Relaxed structures: Pd7Ge

One point defect at a time was put into Pd7Ge: Ge vacancy; Pd vacancy (next to 12 Pd). The perfect cell has 32 atoms. Its lattice was held, and the atoms relaxed.

Pd7Ge (Fm-3m), relaxed in vdW-DF2 (VASP):
{"group": "Fm-3m", "cell": {"a": 8.158}, "sites": [["Ge", "4b", 0, 0, 0.5], ["Pd", "4a", 0, 0, 0], ["Pd", "24d", 0, 0.25, 0.25]]}

A neutral Ge vacancy in Pd7Ge (Fm-3m), 32-atom cell, relaxed in r2SCAN (VASP):
{"group": "Pm-3m", "cell": {"a": 7.809}, "sites": [["Ge", "3d", 0, 0, 0.5], ["Pd", "1a", 0, 0, 0], ["Pd", "3c", 0, 0.5, 0.5], ["Pd", "12i", 0, 0.2507, 0.2507], ["Pd", "12j", 0.2503, 0.2503, 0.5]]}

A neutral Ge vacancy in Pd7Ge (Fm-3m), 32-atom cell, relaxed in PBEsol (VASP):
{"group": "Pm-3m", "cell": {"a": 7.74}, "sites": [["Ge", "3d", 0, 0, 0.5], ["Pd", "1a", 0, 0, 0], ["Pd", "3c", 0, 0.5, 0.5], ["Pd", "12i", 0, 0.2509, 0.2509], ["Pd", "12j", 0.2511, 0.2511, 0.5]]}

A neutral Ge vacancy in Pd7Ge (Fm-3m), 32-atom cell, relaxed in vdW-DF2 (VASP):
{"group": "Pm-3m", "cell": {"a": 8.158}, "sites": [["Ge", "3d", 0, 0, 0.5], ["Pd", "1a", 0, 0, 0], ["Pd", "3c", 0, 0.5, 0.5], ["Pd", "12i", 0, 0.251, 0.251], ["Pd", "12j", 0.2521, 0.2521, 0.5]]}

A neutral Pd vacancy (next to 12 Pd) in Pd7Ge (Fm-3m), 32-atom cell, relaxed in r2SCAN (VASP):
{"group": "Pm-3m", "cell": {"a": 7.809}, "sites": [["Ge", "1b", 0.5, 0.5, 0.5], ["Ge", "3d", 0, 0, 0.5], ["Pd", "3c", 0, 0.5, 0.5], ["Pd", "12i", 0, 0.2463, 0.2463], ["Pd", "12j", 0.2484, 0.2484, 0.5]]}

A neutral Pd vacancy (next to 12 Pd) in Pd7Ge (Fm-3m), 32-atom cell, relaxed in PBEsol (VASP):
{"group": "Pm-3m", "cell": {"a": 7.74}, "sites": [["Ge", "1b", 0.5, 0.5, 0.5], ["Ge", "3d", 0, 0, 0.5], ["Pd", "3c", 0, 0.5, 0.5], ["Pd", "12i", 0, 0.2464, 0.2464], ["Pd", "12j", 0.2485, 0.2485, 0.5]]}

A neutral Pd vacancy (next to 12 Pd) in Pd7Ge (Fm-3m), 32-atom cell, relaxed in vdW-DF2 (VASP):
{"group": "Pm-3m", "cell": {"a": 8.158}, "sites": [["Ge", "1b", 0.5, 0.5, 0.5], ["Ge", "3d", 0, 0, 0.5], ["Pd", "3c", 0, 0.5, 0.5], ["Pd", "12i", 0, 0.2462, 0.2462], ["Pd", "12j", 0.2484, 0.2484, 0.5]]}
